NaAgCl2 (Pmmn)

NaAgCl2 was derived from NaCl (Fm-3m) by making a 2 + 2 superlattice of Na and Ag (110) planes.

The DFT code relaxed the cell in PBEsol, with the DFT code's soft PAW datasets, plane waves to 420 eV, Gaussian smearing of 0.02 eV. That geometry also served for r2SCAN.

Computing times, on virtual CPUs of a shared Intel Xeon (Granite Rapids) server
Method | k-points | One run
PBEsol | 7×5×4 | 39 s on 1 CPU
r2SCAN | 7×5×4 | 74 s on 1 CPU
One run is the wall time to compute the 8-atom cell from scratch, at fixed geometry with those k-points, plus any analysis of its bands, orbitals and charges, which differs between methods.

The crystal is orthorhombic (Pmmn). Its primitive cell in extended XYZ format, in Å:
8
Lattice="3.9551 0 0 0 5.5164 0 0 0 7.707" pbc="T T T"
Ag 0 0 7.653
Ag 1.978 2.758 1.98
Na 0 0 3.77
Na 1.978 2.758 5.863
Cl 0 2.758 0.105
Cl 0 2.758 3.849
Cl 1.978 0 1.822
Cl 1.978 0 5.785

Na has 6 Cl at 2.76 to 2.82 Å; Ag has 6 Cl at 2.72 to 2.76 Å.

At 0 K, PBEsol finds no imaginary vibration at the zone centre.

Property | Method and value
Band gap (eV) | PBEsol gives 2.06, r2SCAN gives 2.82
Formation energy (eV/atom) | PBEsol gives −1.134
Volume per atom (Å³) | PBEsol gives 21.02
Mean static permittivity | PBEsol gives 9.1
Bulk modulus (GPa) | PBEsol gives 37
Harmonic-mean electron mass (m_e) | PBEsol gives 0.339, r2SCAN gives 0.365
Mean electronic permittivity | PBEsol gives 3.71, r2SCAN gives 3.33
Shear modulus (GPa) | PBEsol gives 11
Debye temperature from elasticity (K) | PBEsol gives 205

In PBEsol the gap is indirect; the valence edge is mainly Ag d and Cl p; the conduction edge is mainly Ag s, Na s and Cl s.